Relaxed structures: W2Pb2S5Se3

Hydrostatic pressure was applied to W2Pb2S5Se3. The atoms and the lattice relaxed at each pressure.

W2Pb2S5Se3 (P3m1), at 0.5 GPa, relaxed in r2SCAN+rVV10 (VASP):
{"group": "P3m1", "cell": {"a": 3.562, "c": 24.032}, "sites": [["Pb", "1a", 0, 0, 0.0699], ["Pb", "1c", "2/3", "1/3", 0.8094], ["S", "1a", 0, 0, 0.3726], ["S", "1a", 0, 0, 0.8772], ["S", "1b", "1/3", "2/3", 0.2581], ["S", "1b", "1/3", "2/3", 0.7413], ["S", "1c", "2/3", "1/3", 0.1376], ["Se", "1b", "1/3", "2/3", 0.4936], ["Se", "1b", "1/3", "2/3", 0.9938], ["Se", "1c", "2/3", "1/3", 0.6229], ["W", "1a", 0, 0, 0.5584], ["W", "1c", "2/3", "1/3", 0.3153]]}

W2Pb2S5Se3 (P3m1), at 0.5 GPa, relaxed in rev-vdW-DF2 (VASP) (doubtful: this method may have relaxed the cell to another structure than the given one):
{"group": "P3m1", "cell": {"a": 3.486, "c": 24.323}, "sites": [["Pb", "1a", 0, 0, 0.0759], ["Pb", "1c", "2/3", "1/3", 0.8046], ["S", "1a", 0, 0, 0.3763], ["S", "1a", 0, 0, 0.892], ["S", "1b", "1/3", "2/3", 0.2589], ["S", "1b", "1/3", "2/3", 0.7336], ["S", "1c", "2/3", "1/3", 0.1455], ["Se", "1b", "1/3", "2/3", 0.4933], ["Se", "1b", "1/3", "2/3", 0.9668], ["Se", "1c", "2/3", "1/3", 0.6261], ["W", "1a", 0, 0, 0.5597], ["W", "1c", "2/3", "1/3", 0.3174]]}

W2Pb2S5Se3 (P3m1), at 1 GPa, relaxed in r2SCAN+rVV10 (VASP):
{"group": "P3m1", "cell": {"a": 3.555, "c": 23.82}, "sites": [["Pb", "1a", 0, 0, 0.0696], ["Pb", "1c", "2/3", "1/3", 0.8096], ["S", "1a", 0, 0, 0.3731], ["S", "1a", 0, 0, 0.8781], ["S", "1b", "1/3", "2/3", 0.2574], ["S", "1b", "1/3", "2/3", 0.7409], ["S", "1c", "2/3", "1/3", 0.138], ["Se", "1b", "1/3", "2/3", 0.4932], ["Se", "1b", "1/3", "2/3", 0.9927], ["Se", "1c", "2/3", "1/3", 0.6237], ["W", "1a", 0, 0, 0.5586], ["W", "1c", "2/3", "1/3", 0.3151]]}

W2Pb2S5Se3 (P3m1), at 1 GPa, relaxed in rev-vdW-DF2 (VASP) (doubtful: this method may have relaxed the cell to another structure than the given one):
{"group": "P3m1", "cell": {"a": 3.48, "c": 24.15}, "sites": [["Pb", "1a", 0, 0, 0.076], ["Pb", "1c", "2/3", "1/3", 0.8048], ["S", "1a", 0, 0, 0.3767], ["S", "1a", 0, 0, 0.8916], ["S", "1b", "1/3", "2/3", 0.2583], ["S", "1b", "1/3", "2/3", 0.7331], ["S", "1c", "2/3", "1/3", 0.1461], ["Se", "1b", "1/3", "2/3", 0.4928], ["Se", "1b", "1/3", "2/3", 0.9671], ["Se", "1c", "2/3", "1/3", 0.6266], ["W", "1a", 0, 0, 0.5597], ["W", "1c", "2/3", "1/3", 0.3173]]}

W2Pb2S5Se3 (P3m1), at 1.5 GPa, relaxed in r2SCAN+rVV10 (VASP):
{"group": "P3m1", "cell": {"a": 3.547, "c": 23.645}, "sites": [["Pb", "1a", 0, 0, 0.0695], ["Pb", "1c", "2/3", "1/3", 0.8097], ["S", "1a", 0, 0, 0.3735], ["S", "1a", 0, 0, 0.8788], ["S", "1b", "1/3", "2/3", 0.2568], ["S", "1b", "1/3", "2/3", 0.7404], ["S", "1c", "2/3", "1/3", 0.1384], ["Se", "1b", "1/3", "2/3", 0.4928], ["Se", "1b", "1/3", "2/3", 0.9919], ["Se", "1c", "2/3", "1/3", 0.6244], ["W", "1a", 0, 0, 0.5587], ["W", "1c", "2/3", "1/3", 0.3151]]}

W2Pb2S5Se3 (P3m1), at 1.5 GPa, relaxed in rev-vdW-DF2 (VASP) (doubtful: this method may have relaxed the cell to another structure than the given one):
{"group": "P3m1", "cell": {"a": 3.471, "c": 24.027}, "sites": [["Pb", "1a", 0, 0, 0.0762], ["Pb", "1c", "2/3", "1/3", 0.8046], ["S", "1a", 0, 0, 0.377], ["S", "1a", 0, 0, 0.8918], ["S", "1b", "1/3", "2/3", 0.2578], ["S", "1b", "1/3", "2/3", 0.7324], ["S", "1c", "2/3", "1/3", 0.1468], ["Se", "1b", "1/3", "2/3", 0.4921], ["Se", "1b", "1/3", "2/3", 0.9678], ["Se", "1c", "2/3", "1/3", 0.6268], ["W", "1a", 0, 0, 0.5595], ["W", "1c", "2/3", "1/3", 0.3172]]}

W2Pb2S5Se3 (P3m1), at 2 GPa, relaxed in r2SCAN+rVV10 (VASP) (doubtful: two programs disagree under rev-vdW-DF2):
{"group": "P3m1", "cell": {"a": 3.54, "c": 23.492}, "sites": [["Pb", "1a", 0, 0, 0.0695], ["Pb", "1c", "2/3", "1/3", 0.8097], ["S", "1a", 0, 0, 0.3739], ["S", "1a", 0, 0, 0.8794], ["S", "1b", "1/3", "2/3", 0.2563], ["S", "1b", "1/3", "2/3", 0.7399], ["S", "1c", "2/3", "1/3", 0.1389], ["Se", "1b", "1/3", "2/3", 0.4924], ["Se", "1b", "1/3", "2/3", 0.9912], ["Se", "1c", "2/3", "1/3", 0.625], ["W", "1a", 0, 0, 0.5589], ["W", "1c", "2/3", "1/3", 0.315]]}

W2Pb2S5Se3 (P3m1), at 2 GPa, relaxed in rev-vdW-DF2 (VASP) (doubtful: two programs disagree under rev-vdW-DF2):
{"group": "P3m1", "cell": {"a": 3.464, "c": 23.909}, "sites": [["Pb", "1a", 0, 0, 0.0763], ["Pb", "1c", "2/3", "1/3", 0.8046], ["S", "1a", 0, 0, 0.3773], ["S", "1a", 0, 0, 0.8919], ["S", "1b", "1/3", "2/3", 0.2573], ["S", "1b", "1/3", "2/3", 0.7319], ["S", "1c", "2/3", "1/3", 0.1473], ["Se", "1b", "1/3", "2/3", 0.4916], ["Se", "1b", "1/3", "2/3", 0.9682], ["Se", "1c", "2/3", "1/3", 0.6272], ["W", "1a", 0, 0, 0.5593], ["W", "1c", "2/3", "1/3", 0.3171]]}
